Relaxed structures: BaNiS2

In BaNiS2, every Ni atom was replaced by Cr or Co. Each began in the structure of BaNiS2, and the atoms and the lattice relaxed within its symmetry.

BaNiS2 (P4/nmm), relaxed in PBE (SIESTA):
{"group": "P4/nmm", "origin": 2, "cell": {"a": 4.411, "c": 8.924}, "sites": [["Ba", "2c", 0.25, 0.25, 0.2002], ["Ni", "2c", 0.25, 0.25, 0.5861], ["S", "2b", 0.25, 0.75, 0.5], ["S", "2c", 0.25, 0.25, 0.8435]]}

BaCrS2 (P4/nmm), spin-polarized, relaxed in PBEsol (Quantum ESPRESSO):
{"group": "P4/nmm", "origin": 2, "cell": {"a": 4.539, "c": 8.958}, "sites": [["Ba", "2c", 0.25, 0.25, 0.1924], ["Cr", "2c", 0.25, 0.25, 0.5864], ["S", "2b", 0.25, 0.75, 0.5], ["S", "2c", 0.25, 0.25, 0.8489]]}

BaCrS2 (P4/nmm), spin-polarized, relaxed in PBE (SIESTA):
{"group": "P4/nmm", "origin": 2, "cell": {"a": 4.615, "c": 9.164}, "sites": [["Ba", "2c", 0.25, 0.25, 0.1901], ["Cr", "2c", 0.25, 0.25, 0.5864], ["S", "2b", 0.25, 0.75, 0.5], ["S", "2c", 0.25, 0.25, 0.8488]]}

BaCoS2 (P4/nmm), spin-polarized, relaxed in PBEsol (Quantum ESPRESSO):
{"group": "P4/nmm", "origin": 2, "cell": {"a": 4.299, "c": 8.741}, "sites": [["Ba", "2c", 0.25, 0.25, 0.2014], ["Co", "2c", 0.25, 0.25, 0.5866], ["S", "2b", 0.25, 0.75, 0.5], ["S", "2c", 0.25, 0.25, 0.8416]]}

BaCoS2 (P4/nmm), spin-polarized, relaxed in PBE (SIESTA) (doubtful):
{"group": "P4/nmm", "origin": 2, "cell": {"a": 4.37, "c": 8.895}, "sites": [["Ba", "2c", 0.25, 0.25, 0.2026], ["Co", "2c", 0.25, 0.25, 0.587], ["S", "2b", 0.25, 0.75, 0.5], ["S", "2c", 0.25, 0.25, 0.8413]]}
